Relaxed structures: RuAl2

The crystal structure of RuAl2 was changed from Fddd to Pnma or Cmcm. The composition was held, and the atoms and the lattice relaxed within each structure's symmetry.

RuAl2 (Fddd), relaxed in r2SCAN (our DFT code):
{"group": "Fddd", "origin": 2, "cell": {"a": 4.706, "b": 7.979, "c": 8.783}, "sites": [["Al", "16f", 0.125, 0.296, 0.125], ["Ru", "8b", 0.125, 0.125, 0.625]]}

RuAl2 (Fddd), relaxed in AM05 (VASP):
{"group": "Fddd", "origin": 2, "cell": {"a": 4.7, "b": 7.96, "c": 8.768}, "sites": [["Al", "16f", 0.125, 0.296, 0.125], ["Ru", "8b", 0.125, 0.125, 0.625]]}

RuAl2 (Fddd), relaxed in vdW-DF2 (VASP):
{"group": "Fddd", "origin": 2, "cell": {"a": 4.796, "b": 8.207, "c": 8.937}, "sites": [["Al", "16f", 0.125, 0.2954, 0.125], ["Ru", "8b", 0.125, 0.125, 0.625]]}

RuAl2 (Fddd), relaxed in r2SCAN+SOC (our DFT code):
{"group": "Fddd", "origin": 2, "cell": {"a": 4.706, "b": 7.98, "c": 8.784}, "sites": [["Al", "16f", 0.125, 0.296, 0.125], ["Ru", "8b", 0.125, 0.125, 0.625]]}

RuAl2 (Fddd), relaxed in HISS (our DFT code):
{"group": "Fddd", "origin": 2, "cell": {"a": 4.672, "b": 7.93, "c": 8.713}, "sites": [["Al", "16f", 0.125, 0.2965, 0.125], ["Ru", "8b", 0.125, 0.125, 0.625]]}

RuAl2 (Fddd), relaxed in optB88-vdW (CP2K):
{"group": "Fddd", "origin": 2, "cell": {"a": 4.743, "b": 8.094, "c": 8.832}, "sites": [["Al", "16f", 0.125, 0.296, 0.125], ["Ru", "8b", 0.125, 0.125, 0.625]]}

RuAl2 (Pnma), relaxed in r2SCAN (our DFT code):
{"group": "Pnma", "cell": {"a": 5.045, "b": 4.135, "c": 7.966}, "sites": [["Al", "4c", 0.117, 0.25, 0.2013], ["Al", "4c", 0.1513, 0.25, 0.5475], ["Ru", "4c", 0.1509, 0.25, 0.8736]]}

RuAl2 (Pnma), relaxed in PBEsol (our DFT code):
{"group": "Pnma", "cell": {"a": 5.039, "b": 4.128, "c": 7.965}, "sites": [["Al", "4c", 0.1164, 0.25, 0.201], ["Al", "4c", 0.152, 0.25, 0.5473], ["Ru", "4c", 0.1523, 0.25, 0.873]]}

RuAl2 (Pnma), relaxed in vdW-DF2 (VASP):
{"group": "Pnma", "cell": {"a": 5.154, "b": 4.195, "c": 8.206}, "sites": [["Al", "4c", 0.1186, 0.25, 0.2008], ["Al", "4c", 0.1515, 0.25, 0.5471], ["Ru", "4c", 0.1543, 0.25, 0.8719]]}

RuAl2 (Pnma), relaxed in r2SCAN+SOC (our DFT code):
{"group": "Pnma", "cell": {"a": 5.044, "b": 4.136, "c": 7.965}, "sites": [["Al", "4c", 0.1171, 0.25, 0.2014], ["Al", "4c", 0.1512, 0.25, 0.5475], ["Ru", "4c", 0.1507, 0.25, 0.8737]]}

RuAl2 (Pnma), relaxed in HSE06 (our DFT code):
{"group": "Pnma", "cell": {"a": 5.023, "b": 4.133, "c": 7.945}, "sites": [["Al", "4c", 0.1147, 0.25, 0.2003], ["Al", "4c", 0.151, 0.25, 0.5488], ["Ru", "4c", 0.1492, 0.25, 0.8752]]}

RuAl2 (Pnma), relaxed in optB88-vdW (CP2K):
{"group": "Pnma", "cell": {"a": 5.088, "b": 4.157, "c": 8.088}, "sites": [["Al", "4c", 0.1153, 0.25, 0.1998], ["Al", "4c", 0.1522, 0.25, 0.5473], ["Ru", "4c", 0.1545, 0.25, 0.8721]]}

RuAl2 (Cmcm), relaxed in r2SCAN (our DFT code):
{"group": "Cmcm", "cell": {"a": 3.143, "b": 12.678, "c": 4.141}, "sites": [["Al", "4c", 0, 0.2444, 0.25], ["Al", "4c", 0, 0.4331, 0.75], ["Ru", "4c", 0, 0.0973, 0.75]]}

RuAl2 (Cmcm), relaxed in PBEsol (our DFT code):
{"group": "Cmcm", "cell": {"a": 3.146, "b": 12.668, "c": 4.13}, "sites": [["Al", "4c", 0, 0.244, 0.25], ["Al", "4c", 0, 0.4336, 0.75], ["Ru", "4c", 0, 0.0977, 0.75]]}

RuAl2 (Cmcm), relaxed in AM05 (VASP):
{"group": "Cmcm", "cell": {"a": 3.138, "b": 12.655, "c": 4.132}, "sites": [["Al", "4c", 0, 0.2441, 0.25], ["Al", "4c", 0, 0.4331, 0.75], ["Ru", "4c", 0, 0.0973, 0.75]]}

RuAl2 (Cmcm), relaxed in vdW-DF2 (VASP):
{"group": "Cmcm", "cell": {"a": 3.246, "b": 12.994, "c": 4.183}, "sites": [["Al", "4c", 0, 0.2426, 0.25], ["Al", "4c", 0, 0.4344, 0.75], ["Ru", "4c", 0, 0.0993, 0.75]]}

RuAl2 (Cmcm), relaxed in r2SCAN+SOC (our DFT code):
{"group": "Cmcm", "cell": {"a": 3.143, "b": 12.673, "c": 4.141}, "sites": [["Al", "4c", 0, 0.2445, 0.25], ["Al", "4c", 0, 0.4331, 0.75], ["Ru", "4c", 0, 0.0972, 0.75]]}

RuAl2 (Cmcm), relaxed in HSE06 (our DFT code):
{"group": "Cmcm", "cell": {"a": 3.13, "b": 12.657, "c": 4.135}, "sites": [["Al", "4c", 0, 0.2455, 0.25], ["Al", "4c", 0, 0.4337, 0.75], ["Ru", "4c", 0, 0.0971, 0.75]]}

RuAl2 (Cmcm), relaxed in HISS (our DFT code):
{"group": "Cmcm", "cell": {"a": 3.111, "b": 12.611, "c": 4.125}, "sites": [["Al", "4c", 0, 0.2463, 0.25], ["Al", "4c", 0, 0.4335, 0.75], ["Ru", "4c", 0, 0.0963, 0.75]]}

RuAl2 (Cmcm), relaxed in optB88-vdW (CP2K):
{"group": "Cmcm", "cell": {"a": 3.193, "b": 12.822, "c": 4.15}, "sites": [["Al", "4c", 0, 0.2434, 0.25], ["Al", "4c", 0, 0.4344, 0.75], ["Ru", "4c", 0, 0.099, 0.75]]}
